Computed properties of Ru2NiCu (Cm)

This crystal was modelled from Co2NiCu (Cm; itself made from Co by substitution) by replacing Co by Ru.

Method
The geometry is from LDA (VASP, 500 eV cutoff) under symmetry constraints. Values from the machine-learned potential PET-OMat-S follow a separate relaxation.

Computing times, on virtual CPUs of a shared server
Method | k-points | One run
LDA (VASP) | 16×10×16 | 1.7 min on 4 CPUs
PET-OMat-S | n/a | under 1 s on 1 CPU
One run is the wall time to compute the 4-atom cell from scratch, at fixed geometry with those k-points, plus any analysis of its bands, orbitals and charges, which differs between methods.

The density of states is a broadened average over interpolated bands, and can be 20% or more from the value at the Fermi level itself. The properties listed below are for a state with no moment on Ni. The Fermi velocity is from interpolated bands, which at times puts it 10 to 20% too low.

Structure
The crystal is monoclinic (Cm). Its primitive cell in JSON:
{"lattice_angstrom": [[0.0, 2.641, 0.0], [-1.9551, 0.0, 3.9333], [4.5766, -1.3205, 0.063]], "species": ["Ru", "Ru", "Ni", "Cu"], "fractional": [[0.8806, 0.5607, 0.7612], [0.1256, 0.4385, 0.2512], [0.6253, 0.9558, 0.2507], [0.3685, 0.045, 0.7369]]}

Properties
Property | Method and value
Formation energy (eV/atom) | LDA gives 0.216, PET-OMat-S gives 0.214
Volume per atom (Å³) | LDA gives 11.97, PET-OMat-S gives 12.66
Bulk modulus (GPa) | PET-OMat-S gives 223
Density of states at E_F (states/eV per atom) | LDA gives 1.07
Mean Fermi velocity (10⁵ m/s) | LDA gives 2.6

It has no band gap in LDA, and the states at the Fermi level are mainly Ru d and Ni d.

Stability
At 0 K, PET-OMat-S finds no imaginary vibration in a supercell of 64 atoms. In LDA it is unstable against its elements.